Computed properties of Ba3Sb2 (P-3m1)

Ba3Sb2 was modelled from Ba3Bi2 (P-3m1) by replacing Bi by Sb.

We optimised the atoms and lattice with plane-wave r2SCAN in our DFT code, keeping the symmetry. We then ran the hybrid HSE06 (VASP) on the result. For comparison we relaxed it with PBEsol (our DFT code).

Computing times, on virtual CPUs of a shared AMD EPYC server
Method | k-points | One run
r2SCAN (our DFT code) | 5×5×3 | 31 s on 1 CPU
PBEsol (our DFT code) | 5×5×3 | 16 s on 1 CPU
LAK (VASP) | 5×5×3 | not given
v2-sregTM (VASP) | 5×5×3 | not given
HSE06 (VASP) | 3×3×2 | not given
DD-RSH-CAM (VASP) | 3×3×2 | not given
One run is the wall time to compute the 5-atom cell from scratch, at fixed geometry with those k-points, plus any analysis of its bands, orbitals and charges, which differs between methods. One run of DD-RSH-CAM (VASP) leaves out the run for its permittivity.

Spin-orbit coupling is left out of the properties listed below, though the crystal holds Sb. For the thermal conductivity, force constants were fitted to randomly displaced supercells, with k-meshes of their own, for the phonons' Boltzmann equation with three-phonon, four-phonon and isotope scattering. The crystal is perfect, ordered and at its 0 K volume, and conduction and scattering by electrons are left out. With r2SCAN or PBEsol, half of about 90 measured crystals came within a fifth and nine in ten within a factor of 2, not counting the softest and most anharmonic, for which no value is given. Heat that tunnels between modes is added, by Wigner's formula. A learned potential lacks long-range dipole forces, and is typically 10 to 25% from DFT.

The crystal is trigonal, P-3m1 (No. 164), with a = 5.914 Å, c = 7.412 Å. Its sites are Ba 1a (0, 0, 0), 2d (1/3, 2/3, 0.304); Sb 2d (2/3, 1/3, 0.213).

Property | Method and value
Band gap (eV) | r2SCAN gives 0.51, HSE06 gives 0.71, PBEsol gives 0.09
Formation energy (eV/atom) | r2SCAN gives −1.281, PBEsol gives −1.046
Volume per atom (Å³) | r2SCAN gives 44.91, PBEsol gives 42.57
Mean lattice thermal conductivity at 300 K (W/(m K)) | r2SCAN gives 1.033

In r2SCAN the gap is indirect; the valence edge is mainly Sb p; the conduction edge is mainly Ba d. The machine-learned potential PET-OMat-S disagrees on the mean lattice thermal conductivity at 300 K, giving 0.718 W/(m K). The cohesive energies that follow leave out zero-point motion and spin-orbit coupling. Auxiliary-field quantum Monte Carlo (AFQMC, in our DFT code with VASP) gives a cohesive energy of 3.42 ± 0.12 eV/atom at the r2SCAN geometry, while PBEsol gives 3.55, r2SCAN gives 3.51, Hartree-Fock gives 2.02 and the RPA on Hartree-Fock's orbitals gives 3.20.

At 0 K, r2SCAN finds no imaginary vibration at the zone centre.